Orthorhombic Sr6Mg3ZnCu2 from first principles

Sr6Mg3ZnCu2 was modelled from Sr2MgZn (P4/mmm) by replacing 66.7% of the Zn by Cu in an ordered pattern.

Method
We optimised the atoms and lattice with plane-wave r2SCAN in our DFT code, keeping the symmetry. For comparison we relaxed it with the hybrid HSE06 (our DFT code) and PBEsol (our DFT code).

Computing times, on virtual CPUs of a shared AMD EPYC server
Method | k-points | One run
r2SCAN (our DFT code) | 5×4×5 | 97 s on 1 CPU
r2SCAN (VASP) | 5×4×5 | not given
PBEsol (our DFT code) | 5×4×5 | 66 s on 1 CPU
HSE06 (our DFT code) | 5×4×5 | 73 s on 8 CPUs
One run is the wall time to compute the 12-atom cell from scratch, at fixed geometry with those k-points, plus any analysis of its bands, orbitals and charges, which differs between methods.

HSE06 tends to make a metal's bands too wide and its moments too large, so a GGA is often nearer to measurement. The density of states is a broadened average over interpolated bands, and can be 20% or more from the value at the Fermi level itself.

Structure
The crystal is orthorhombic (Cmmm). Its primitive cell in extended XYZ format, in Å:
12
Lattice="-3.8796 0 3.8796 0 -8.4459 0 7.7552 0 3.8756" pbc="T T T"
Mg -1.938 0 1.942
Mg 1.935 0 5.815
Mg 1.938 0 1.938
Cu -1.897 -4.223 1.983
Cu 1.894 -4.223 5.774
Zn 1.938 -4.223 1.938
Sr 3.853 -6.055 7.733
Sr 3.899 -6.055 3.899
Sr -0.001 -6.078 3.878
Sr 3.853 -2.391 7.733
Sr 3.899 -2.391 3.899
Sr -0.001 -2.368 3.878

Stability
At 0 K, r2SCAN finds no imaginary vibration at the zone centre. Its r2SCAN energy of mixing from Sr2MgZn and Sr2MgCu in the P4/mmm structure is +4 meV/atom.

Properties
Formation energy (eV/atom): r2SCAN gives −0.002, HSE06 gives −0.009, PBEsol gives −0.010
Volume per atom (Å³): r2SCAN gives 31.76, HSE06 gives 32.74, PBEsol gives 30.26
Bulk modulus (GPa): HSE06 gives 22, PBEsol gives 26
Density of states within 0.4 eV of E_F (states/eV per atom): r2SCAN gives 0.80, HSE06 gives 0.74, PBEsol gives 0.81
Shear modulus (GPa): HSE06 gives 12, PBEsol gives 16
Debye temperature from elasticity (K): HSE06 gives 194, PBEsol gives 223

It has no band gap in r2SCAN. It has none in HSE06 either.